Relaxed structures: Ti2NbAl9

Films of Ti2NbAl9 with (001) faces were cut to different thicknesses. Each has the bulk's composition, and bare surfaces. Indices refer to the conventional cell of the ordered crystal (Immm). On the tetragonal axes of the simpler crystal in which Ti and Nb aren't told apart, (001) is of the type {100}. The in-plane lattice was held at the bulk's, and all atoms relaxed.

Ti2NbAl9 (Immm), relaxed in PBEsol:
{"group": "Immm", "cell": {"a": 3.812, "b": 8.576, "c": 11.45}, "sites": [["Al", "2d", 0, 0.5, 0], ["Al", "4h", 0, 0.2478, 0.5], ["Al", "4j", 0, 0.5, 0.3319], ["Al", "8l", 0, 0.2514, 0.1667], ["Nb", "2a", 0, 0, 0], ["Ti", "4i", 0, 0, 0.3332]]}

The (001) surface of Ti2NbAl9 (Immm), 5.7 Å film, relaxed in r2SCAN:
12
Lattice="3.8213 0 0 0 8.5873 0 0 0 16.8499" pbc="T T F"
Ti 0 0 6.484
Al 1.911 2.091 6.487
Al 0 4.294 6.547
Al 1.911 6.496 6.487
Al 1.911 0 8.425
Al 0 2.144 8.425
Nb 1.911 4.294 8.425
Al 0 6.444 8.425
Al 0 4.294 10.303
Ti 0 0 10.366
Al 1.911 2.091 10.363
Al 1.911 6.496 10.363

The (001) surface of Ti2NbAl9 (Immm), 5.7 Å film, relaxed in PBEsol:
12
Lattice="3.8123 0 0 0 8.5764 0 0 0 16.8499" pbc="T T F"
Ti 0 0 6.505
Al 1.906 2.084 6.486
Al 0 4.288 6.546
Al 1.906 6.492 6.486
Al 1.906 0 8.425
Al 0 2.141 8.425
Nb 1.906 4.288 8.425
Al 0 6.435 8.425
Ti 0 0 10.344
Al 0 4.288 10.304
Al 1.906 2.084 10.364
Al 1.906 6.492 10.364

The (001) surface of Ti2NbAl9 (Immm), 11.5 Å film, relaxed in r2SCAN:
24
Lattice="3.8213 0 0 0 8.5873 0 0 0 22.5751" pbc="T T F"
Ti 0 0 6.491
Al 1.911 2.114 6.462
Al 0 4.294 6.517
Al 1.911 6.473 6.462
Al 1.911 0 8.39
Al 0 2.143 8.383
Nb 1.911 4.294 8.446
Al 0 6.445 8.383
Ti 0 0 10.33
Al 1.911 2.131 10.322
Al 1.911 6.456 10.322
Al 0 4.294 10.35
Al 1.911 0 12.225
Ti 1.911 4.294 12.245
Al 0 2.162 12.253
Al 0 6.425 12.253
Nb 0 0 14.129
Al 1.911 2.151 14.192
Al 0 4.294 14.185
Al 1.911 6.436 14.192
Al 1.911 0 16.058
Al 0 2.179 16.113
Ti 1.911 4.294 16.084
Al 0 6.408 16.113

The (001) surface of Ti2NbAl9 (Immm), 11.5 Å film, relaxed in PBEsol:
24
Lattice="3.8123 0 0 0 8.5764 0 0 0 22.5751" pbc="T T F"
Ti 0 0 6.518
Al 1.906 2.104 6.463
Al 0 4.288 6.52
Al 1.906 6.472 6.463
Al 1.906 0 8.401
Al 0 2.143 8.388
Al 0 6.434 8.388
Nb 1.906 4.288 8.454
Ti 0 0 10.334
Al 1.906 2.13 10.324
Al 1.906 6.447 10.324
Al 0 4.288 10.353
Al 1.906 0 12.222
Ti 1.906 4.288 12.241
Al 0 2.159 12.251
Al 0 6.418 12.251
Nb 0 0 14.121
Al 1.906 2.146 14.187
Al 0 4.288 14.174
Al 1.906 6.431 14.187
Al 1.906 0 16.055
Al 0 2.184 16.112
Ti 1.906 4.288 16.057
Al 0 6.392 16.112

The (001) surface of Ti2NbAl9 (Immm), 17.2 Å film, relaxed in r2SCAN:
36
Lattice="3.8213 0 0 0 8.5873 0 0 0 28.3003" pbc="T T F"
Ti 0 0 6.479
Al 1.911 2.114 6.452
Al 0 4.294 6.507
Al 1.911 6.473 6.452
Al 1.911 0 8.382
Al 0 2.141 8.376
Nb 1.911 4.294 8.44
Al 0 6.446 8.376
Ti 0 0 10.329
Al 1.911 2.126 10.314
Al 0 4.294 10.339
Al 1.911 6.461 10.314
Al 1.911 0 12.22
Al 0 2.158 12.237
Ti 1.911 4.294 12.24
Al 0 6.429 12.237
Nb 0 0 14.15
Al 1.911 2.164 14.15
Al 0 4.294 14.15
Al 1.911 6.424 14.15
Al 1.911 0 16.08
Al 0 2.158 16.064
Ti 1.911 4.294 16.06
Al 0 6.429 16.064
Ti 0 0 17.972
Al 1.911 2.126 17.986
Al 0 4.294 17.961
Al 1.911 6.461 17.986
Al 1.911 0 19.919
Al 0 2.141 19.924
Nb 1.911 4.294 19.861
Al 0 6.446 19.924
Ti 0 0 21.821
Al 1.911 2.114 21.848
Al 0 4.294 21.793
Al 1.911 6.473 21.848

The (001) surface of Ti2NbAl9 (Immm), 17.2 Å film, relaxed in PBEsol:
36
Lattice="3.8123 0 0 0 8.5764 0 0 0 28.3003" pbc="T T F"
Ti 0 0 6.513
Al 1.906 2.105 6.459
Al 0 4.288 6.515
Al 1.906 6.471 6.459
Al 1.906 0 8.399
Al 0 2.142 8.386
Al 0 6.435 8.386
Nb 1.906 4.288 8.453
Ti 0 0 10.338
Al 1.906 2.125 10.321
Al 0 4.288 10.348
Al 1.906 6.451 10.321
Al 1.906 0 12.224
Al 0 2.155 12.24
Ti 1.906 4.288 12.243
Al 0 6.422 12.24
Nb 0 0 14.15
Al 1.906 2.161 14.15
Al 0 4.288 14.15
Al 1.906 6.415 14.15
Al 1.906 0 16.077
Al 0 2.155 16.06
Ti 1.906 4.288 16.057
Al 0 6.422 16.06
Ti 0 0 17.962
Al 1.906 2.125 17.979
Al 0 4.288 17.952
Al 1.906 6.451 17.979
Nb 1.906 4.288 19.847
Al 1.906 0 19.901
Al 0 2.142 19.914
Al 0 6.435 19.914
Ti 0 0 21.788
Al 1.906 2.105 21.841
Al 0 4.288 21.785
Al 1.906 6.471 21.841
